Trigonal Mn3CuO4 from first principles

The starting structure is that of CuNi3O4 (R-3m), with Ni replaced by Mn.

The geometry is from PBEsol (Quantum ESPRESSO, 45 Ry cutoff) under symmetry constraints. Single-point runs followed with SCAN (VASP). Values from the machine-learned potential MACE-MPA-0 follow a separate relaxation.

Computing times, on virtual CPUs of a shared server
Method | k-points | One run
PBEsol (Quantum ESPRESSO) | 14×14×14 | 5.8 min on 16 CPUs
SCAN (VASP) | 14×14×14 | not given
MACE-MPA-0 | n/a | under 1 s on 1 CPU
One run is the wall time to compute the 8-atom cell from scratch, at fixed geometry with those k-points, plus any analysis of its bands, orbitals and charges, which differs between methods.

A machine-learned potential finds that this structure, once disturbed, distorts and gains at least 24 meV per atom. The density of states is a broadened average over interpolated bands, and can be 20% or more from the value at the Fermi level itself. PBEsol often misses the gap of magnetic compounds like this one. The formation energy's elemental references include antiferromagnetic fcc Mn. The spins were started parallel, and another order may lie lower.

The crystal is trigonal (R-3m). Its primitive cell in JSON:
{"lattice_angstrom": [[1.5292, 2.6486, 0.0], [-1.5292, 2.6486, 0.0], [0.0, -1.7657, 9.8648]], "species": ["O", "O", "O", "O", "Mn", "Mn", "Mn", "Cu"], "fractional": [[0.1249, 0.1249, 0.3748], [0.3786, 0.3786, 0.1358], [0.6214, 0.6214, 0.8642], [0.8751, 0.8751, 0.6252], [0.2524, 0.2524, 0.7572], [0.5, 0.5, 0.5], [0.7476, 0.7476, 0.2428], [0.0, 0.0, 0.0]]}

Method | Formation energy (eV/atom) | Spin moment per atom (μB) | Volume per atom (Å³) | Density of states at E_F (states/eV per atom)
PBEsol | −1.097 | 1.65 | 9.99 | 0.47
MACE-MPA-0 | n/a | n/a | 11.05 | n/a
SCAN | n/a | 1.75 | n/a | 0.34

It has no band gap in PBEsol, and the states at the Fermi level are mainly Mn d and O p.

At 0 K, MACE-MPA-0 finds it unstable, with imaginary vibration at the zone centre (down to 86i cm⁻¹).